Relaxed structures: Ga2AlAs3

One point defect at a time was put into Ga2AlAs3: As vacancy (next to 1 Al and 3 Ga); Al vacancy; Ga vacancy (site 1 of 2). The perfect cell has 24 atoms. Its lattice was held, and the atoms relaxed.

A neutral Al vacancy in Ga2AlAs3 (P3m1), 24-atom cell, relaxed in PBE (GPAW):
{"group": "P3m1", "cell": {"a": 8.144, "c": 9.965}, "sites": [["Al", "3d", 0.5012, 0.0025, 0.3351], ["As", "1a", 0, 0, 0.1096], ["As", "1b", "1/3", "2/3", 0.415], ["As", "1c", "2/3", "1/3", 0.7464], ["As", "3d", 0.0014, 0.5007, 0.0836], ["As", "3d", 0.165, 0.33, 0.7508], ["As", "3d", 0.317, 0.1585, 0.4083], ["Ga", "1b", "1/3", "2/3", 0.6696], ["Ga", "1c", "2/3", "1/3", 0.9997], ["Ga", "3d", 0.1615, 0.323, 0.0054], ["Ga", "3d", 0.3316, 0.1658, 0.6587]]}

A neutral Ga vacancy (site 1 of 2) in Ga2AlAs3 (P3m1), 24-atom cell, relaxed in PBE (GPAW):
{"group": "P3m1", "cell": {"a": 8.144, "c": 9.965}, "sites": [["Al", "1c", "2/3", "1/3", 0.337], ["Al", "3d", 0.1673, 0.3347, 0.3276], ["As", "1a", 0, 0, 0.4114], ["As", "1b", "1/3", "2/3", 0.777], ["As", "1c", "2/3", "1/3", 0.0837], ["As", "3d", 0.003, 0.5015, 0.4157], ["As", "3d", 0.1775, 0.355, 0.0762], ["As", "3d", 0.3346, 0.1673, 0.7494], ["Ga", "1a", 0, 0, 0.6651], ["Ga", "3d", 0.0108, 0.5054, 0.6712], ["Ga", "3d", 0.329, 0.1645, 0.0019]]}
